Computed properties of Sc3SnO (Pm-3m)

This crystal was modelled from La3SnO (Pm-3m) by replacing La by Sc.

The geometry is from r2SCAN (VASP, 520 eV cutoff) under symmetry constraints. Values from PBEsol (VASP) follow a separate relaxation.

Computing times, on virtual CPUs of a shared Intel Xeon server
Method | k-points | One run
r2SCAN (VASP) | 8×8×8 | 1.8 min on 1 CPU
PBEsol (VASP) | 8×8×8 | 36 s on 1 CPU
HLE17 (VASP) | 8×8×8 | 3.4 min on 1 CPU
SCAN (VASP) | 8×8×8 | 2.4 min on 1 CPU
HSE06 (VASP) | 8×8×8 | 7.9 min on 16 CPUs
One run is the wall time to compute the 5-atom cell from scratch, at fixed geometry with those k-points, plus any analysis of its bands, orbitals and charges, which differs between methods. HSE06 (VASP) takes its exact exchange from every second k-point along each axis.

The thermal expansion is from quasi-harmonic theory to first order, for the perfect crystal. Against 74 measured crystals, r2SCAN's mean coefficient was typically 10% off, and one time in ten 30% or more. PBEsol's was no worse, at 9% and 21%. The phonons were computed in supercells, with k-meshes of their own and a smearing of 0.3 eV. The learned potential's expansion is only a rough guide: typically 10% off PBEsol's, and at times a third or more. A metal's electrons add a small part, which the learned potential leaves out. The heat capacity is that of harmonic phonons and any free electrons at the static lattice, with the work of expansion. Against 65 measured crystals, the heat capacity in r2SCAN or PBEsol was typically 1.5% off, and one time in ten 5% or more.

The crystal is cubic (Pm-3m). Its primitive cell in extended XYZ format, in Å:
5
Lattice="4.4432 0 0 0 4.4432 0 0 0 4.4432" pbc="T T T"
O 2.222 2.222 2.222
Sn 0 0 0
Sc 0 2.222 2.222
Sc 2.222 0 2.222
Sc 2.222 2.222 0

Property | Method and value
Formation energy (eV/atom) | r2SCAN gives −1.635, PBEsol gives −1.632
Volume per atom (Å³) | r2SCAN gives 17.54, PBEsol gives 17.00
Mean linear thermal expansion coefficient at 300 K (10⁻⁶/K) | r2SCAN gives 14.1, PBEsol gives 12.7
Heat capacity at constant pressure at 300 K (J/(K·mol of atoms)) | r2SCAN gives 24.0, PBEsol gives 23.7

It has no band gap in r2SCAN, and the states at the Fermi level are mainly Sc d. It has none in HSE06 either.

At 0 K, r2SCAN finds no imaginary vibration at the zone centre.